Relaxed structures: Mg4Au3Ge

In Mg4Au3Ge, a fraction x of the Au atoms was replaced by Cu. Every composition used one cell of 16 atoms with 6 of these sites, and the atoms and the lattice relaxed.

Mg4Au3Ge (C2/m), relaxed in r2SCAN (VASP):
{"group": "C2/m", "cell": {"a": 8.037, "b": 4.627, "c": 8.082, "beta": 109.61}, "sites": [["Au", "2a", 0, 0, 0], ["Au", "4i", 0.2486, 0.5, 0.2452], ["Ge", "2d", 0, 0.5, 0.5], ["Mg", "4i", 0.1236, 0, 0.3706], ["Mg", "4i", 0.1258, 0.5, 0.8777]]}

Mg4Au3Ge (C2/m), relaxed in PBEsol (VASP):
{"group": "C2/m", "cell": {"a": 8.023, "b": 4.619, "c": 8.049, "beta": 109.67}, "sites": [["Au", "2a", 0, 0, 0], ["Au", "4i", 0.2494, 0.5, 0.2481], ["Ge", "2d", 0, 0.5, 0.5], ["Mg", "4i", 0.1233, 0, 0.3698], ["Mg", "4i", 0.1263, 0.5, 0.879]]}

Mg4CuAu2Ge (C2/m), relaxed in PBEsol (VASP):
{"group": "C2/m", "cell": {"a": 15.222, "b": 4.556, "c": 7.972, "beta": 99.74}, "sites": [["Au", "2a", 0, 0, 0], ["Au", "2d", 0, 0.5, 0.5], ["Au", "4i", 0.1225, 0.5, 0.8772], ["Cu", "4i", 0.1262, 0, 0.3765], ["Ge", "4i", 0.2488, 0.5, 0.2612], ["Mg", "4i", 0.0589, 0, 0.6842], ["Mg", "4i", 0.0622, 0.5, 0.1914], ["Mg", "4i", 0.1833, 0.5, 0.563], ["Mg", "4i", 0.1863, 0, 0.063]]}

Mg4Cu2AuGe (C2/m), relaxed in r2SCAN (VASP):
{"group": "C2/m", "cell": {"a": 7.853, "b": 4.513, "c": 7.898, "beta": 109.66}, "sites": [["Au", "2a", 0, 0, 0], ["Cu", "4i", 0.2476, 0.5, 0.2426], ["Ge", "2d", 0, 0.5, 0.5], ["Mg", "4i", 0.1233, 0, 0.3698], ["Mg", "4i", 0.1259, 0.5, 0.8779]]}

Mg4Cu2AuGe (C2/m), relaxed in PBEsol (VASP):
{"group": "C2/m", "cell": {"a": 7.856, "b": 4.508, "c": 7.882, "beta": 109.81}, "sites": [["Au", "2a", 0, 0, 0], ["Cu", "4i", 0.2484, 0.5, 0.245], ["Ge", "2d", 0, 0.5, 0.5], ["Mg", "4i", 0.1233, 0, 0.3698], ["Mg", "4i", 0.1261, 0.5, 0.8785]]}

Mg8Cu5AuGe2 (C2/m), relaxed in PBEsol (VASP):
{"group": "C2/m", "cell": {"a": 15.0, "b": 4.481, "c": 7.801, "beta": 99.65}, "sites": [["Au", "2d", 0, 0.5, 0.5], ["Cu", "2a", 0, 0, 0], ["Cu", "4i", 0.1194, 0, 0.3712], ["Cu", "4i", 0.1232, 0.5, 0.8766], ["Ge", "4i", 0.25, 0, 0.7527], ["Mg", "4i", 0.0587, 0.5, 0.1821], ["Mg", "4i", 0.0608, 0, 0.6914], ["Mg", "4i", 0.1815, 0, 0.0619], ["Mg", "4i", 0.1853, 0.5, 0.5607]]}

Mg4Cu3Ge (C2/m), relaxed in r2SCAN (VASP):
{"group": "C2/m", "cell": {"a": 7.719, "b": 4.464, "c": 7.837, "beta": 109.07}, "sites": [["Cu", "2a", 0, 0, 0], ["Cu", "4i", 0.2455, 0.5, 0.236], ["Ge", "2d", 0, 0.5, 0.5], ["Mg", "4i", 0.1212, 0, 0.3638], ["Mg", "4i", 0.127, 0.5, 0.8812]]}

Mg4Cu3Ge (C2/m), relaxed in PBEsol (VASP):
{"group": "C2/m", "cell": {"a": 7.731, "b": 4.459, "c": 7.819, "beta": 109.33}, "sites": [["Cu", "2a", 0, 0, 0], ["Cu", "4i", 0.247, 0.5, 0.2398], ["Ge", "2d", 0, 0.5, 0.5], ["Mg", "4i", 0.1212, 0, 0.3636], ["Mg", "4i", 0.1273, 0.5, 0.8823]]}
